Relaxed structures: NiAg2Cu5

In NiAg2Cu5, a fraction x of the Ni atoms was replaced by Pt. Every composition used one cell of 16 atoms with 2 of these sites, and the atoms and the lattice relaxed.

NiAg2Cu5 (Cm), relaxed in r2SCAN:
{"group": "Cm", "cell": {"a": 4.593, "b": 2.658, "c": 16.978, "beta": 95.15}, "sites": [["Ag", "2a", 0.2527, 0.5, 0.2603], ["Ag", "2a", 0.4971, 0.5, 0.9926], ["Cu", "2a", 0.0019, 0.5, 0.5059], ["Cu", "2a", 0.1202, 0.5, 0.8582], ["Cu", "2a", 0.2479, 0, 0.7411], ["Cu", "2a", 0.3748, 0, 0.1267], ["Cu", "2a", 0.3751, 0.5, 0.6235], ["Ni", "2a", 0.1303, 0, 0.3917]]}

NiAg2Cu5 (Cm), relaxed in PBEsol:
{"group": "Cm", "cell": {"a": 4.568, "b": 2.643, "c": 16.867, "beta": 95.14}, "sites": [["Ag", "2a", 0.2526, 0.5, 0.2596], ["Ag", "2a", 0.4974, 0.5, 0.9931], ["Cu", "2a", 0.0017, 0.5, 0.5055], ["Cu", "2a", 0.1205, 0.5, 0.8593], ["Cu", "2a", 0.248, 0, 0.7417], ["Cu", "2a", 0.3748, 0, 0.1266], ["Cu", "2a", 0.375, 0.5, 0.6236], ["Ni", "2a", 0.1301, 0, 0.3906]]}

NiPtAg4Cu10 (Pm), relaxed in PBEsol:
{"group": "Pm", "cell": {"a": 4.569, "b": 2.676, "c": 17.031, "beta": 94.56}, "sites": [["Ag", "1a", 0.0046, 0, 0.0083], ["Ag", "1a", 0.2542, 0, 0.7445], ["Ag", "1b", 0.5049, 0.5, 0.0093], ["Ag", "1b", 0.753, 0.5, 0.7491], ["Cu", "1a", 0.1229, 0, 0.3721], ["Cu", "1a", 0.3791, 0, 0.1404], ["Cu", "1a", 0.4864, 0, 0.4895], ["Cu", "1a", 0.6267, 0, 0.8778], ["Cu", "1a", 0.7501, 0, 0.2564], ["Cu", "1b", 0.0006, 0.5, 0.4877], ["Cu", "1b", 0.1323, 0.5, 0.877], ["Cu", "1b", 0.251, 0.5, 0.2561], ["Cu", "1b", 0.6212, 0.5, 0.3731], ["Cu", "1b", 0.8799, 0.5, 0.1405], ["Ni", "1b", 0.3674, 0.5, 0.6092], ["Pt", "1a", 0.8656, 0, 0.609]]}

PtAg2Cu5 (Cm), relaxed in r2SCAN:
{"group": "Cm", "cell": {"a": 4.674, "b": 2.708, "c": 17.222, "beta": 95.13}, "sites": [["Ag", "2a", 0.2486, 0.5, 0.2483], ["Ag", "2a", 0.4969, 0.5, 0.9892], ["Cu", "2a", 0.0051, 0.5, 0.5169], ["Cu", "2a", 0.1207, 0.5, 0.8586], ["Cu", "2a", 0.2489, 0, 0.7449], ["Cu", "2a", 0.3725, 0, 0.1193], ["Cu", "2a", 0.377, 0.5, 0.6306], ["Pt", "2a", 0.1303, 0, 0.3922]]}

PtAg2Cu5 (Cm), relaxed in PBEsol:
{"group": "Cm", "cell": {"a": 4.647, "b": 2.691, "c": 17.102, "beta": 95.11}, "sites": [["Ag", "2a", 0.2486, 0.5, 0.2482], ["Ag", "2a", 0.4969, 0.5, 0.9898], ["Cu", "2a", 0.0051, 0.5, 0.5161], ["Cu", "2a", 0.1208, 0.5, 0.8597], ["Cu", "2a", 0.249, 0, 0.7453], ["Cu", "2a", 0.3725, 0, 0.1195], ["Cu", "2a", 0.377, 0.5, 0.6304], ["Pt", "2a", 0.1302, 0, 0.391]]}
